Relaxed structures: Mn2Sb

In Mn2Sb, the spins of the Mn atoms were started parallel, alternating in sign from one plane of Mn to the next, or absent. The atoms, the lattice and the sizes of the moments relaxed in each state.

Mn2Sb (P4/nmm), spins ferromagnetic, relaxed in PBEsol (VASP):
{"group": "P4/nmm", "origin": 2, "cell": {"a": 3.865, "c": 6.222}, "sites": [["Mn", "2a", 0.25, 0.75, 0], ["Mn", "2c", 0.25, 0.25, 0.7213], ["Sb", "2c", 0.25, 0.25, 0.2915]]}

Mn2Sb (P4/nmm), spins alternating (110) planes, relaxed in PBEsol (VASP):
{"group": "P4/nmm", "origin": 2, "cell": {"a": 3.856, "c": 6.212}, "sites": [["Mn", "2a", 0.25, 0.75, 0], ["Mn", "2c", 0.25, 0.25, 0.2664], ["Sb", "2c", 0.25, 0.25, 0.7011]]}

Mn2Sb (P4/nmm), no spin, relaxed in PBEsol (VASP):
{"group": "P4/nmm", "origin": 2, "cell": {"a": 3.854, "c": 5.836}, "sites": [["Mn", "2a", 0.25, 0.75, 0], ["Mn", "2c", 0.25, 0.25, 0.7857], ["Sb", "2c", 0.25, 0.25, 0.3291]]}
